Relaxed structures: Cd3Zn3S2Se4

In Cd3Zn3S2Se4, every Cd atom was replaced by Be or Mg. Each began in the structure of Cd3Zn3S2Se4, and the atoms and the lattice relaxed within its symmetry.

Be3Zn3S2Se4 (Cm), relaxed in PBEsol:
{"group": "Cm", "cell": {"a": 13.845, "b": 3.714, "c": 8.987, "beta": 106.0}, "sites": [["Be", "2a", 0.0647, 0, 0.617], ["Be", "2a", 0.2153, 0.5, 0.9284], ["Be", "2a", 0.2705, 0.5, 0.5605], ["S", "2a", 0.0784, 0.5, 0.7501], ["S", "2a", 0.1843, 0, 0.5051], ["Se", "2a", 0.0129, 0.5, 0.1522], ["Se", "2a", 0.2303, 0, 0.0723], ["Se", "2a", 0.3374, 0.5, 0.8104], ["Se", "2a", 0.4028, 0.5, 0.4583], ["Zn", "2a", 0.1198, 0, 0.239], ["Zn", "2a", 0.384, 0, 0.2814], ["Zn", "2a", 0.4514, 0, 0.8736]]}

Mg3Zn3S2Se4 (Cm), relaxed in r2SCAN:
{"group": "Cm", "cell": {"a": 14.934, "b": 4.044, "c": 9.605, "beta": 105.16}, "sites": [["Mg", "2a", 0.0551, 0, 0.616], ["Mg", "2a", 0.2208, 0.5, 0.9448], ["Mg", "2a", 0.2704, 0.5, 0.5465], ["S", "2a", 0.07, 0.5, 0.7657], ["S", "2a", 0.1755, 0, 0.483], ["Se", "2a", 0.0161, 0.5, 0.152], ["Se", "2a", 0.2353, 0, 0.1074], ["Se", "2a", 0.3542, 0.5, 0.8193], ["Se", "2a", 0.4019, 0.5, 0.4216], ["Zn", "2a", 0.1108, 0, 0.2322], ["Zn", "2a", 0.3901, 0, 0.2731], ["Zn", "2a", 0.4516, 0, 0.8868]]}

Mg3Zn3S2Se4 (Cm), held on the lattice of Cd3Zn3S2Se4, relaxed in r2SCAN:
{"group": "Cm", "cell": {"a": 15.22, "b": 4.098, "c": 9.801, "beta": 105.38}, "sites": [["Mg", "2a", 0.0556, 0, 0.6157], ["Mg", "2a", 0.2206, 0.5, 0.9455], ["Mg", "2a", 0.271, 0.5, 0.5458], ["S", "2a", 0.0697, 0.5, 0.7664], ["S", "2a", 0.1754, 0, 0.4822], ["Se", "2a", 0.0157, 0.5, 0.152], ["Se", "2a", 0.2353, 0, 0.1082], ["Se", "2a", 0.3537, 0.5, 0.8192], ["Se", "2a", 0.4022, 0.5, 0.4215], ["Zn", "2a", 0.1108, 0, 0.2321], ["Zn", "2a", 0.3901, 0, 0.273], ["Zn", "2a", 0.4515, 0, 0.8868]]}

Mg3Zn3S2Se4 (Cm), held on the lattice of Cd3Zn3S2Se4, relaxed in PBEsol:
{"group": "Cm", "cell": {"a": 15.108, "b": 4.068, "c": 9.726, "beta": 105.42}, "sites": [["Mg", "2a", 0.0552, 0, 0.616], ["Mg", "2a", 0.221, 0.5, 0.9456], ["Mg", "2a", 0.2708, 0.5, 0.5453], ["S", "2a", 0.0694, 0.5, 0.767], ["S", "2a", 0.1748, 0, 0.4816], ["Se", "2a", 0.0158, 0.5, 0.1518], ["Se", "2a", 0.2352, 0, 0.1097], ["Se", "2a", 0.3547, 0.5, 0.8196], ["Se", "2a", 0.4021, 0.5, 0.4199], ["Zn", "2a", 0.1105, 0, 0.2324], ["Zn", "2a", 0.3904, 0, 0.2723], ["Zn", "2a", 0.4519, 0, 0.8871]]}
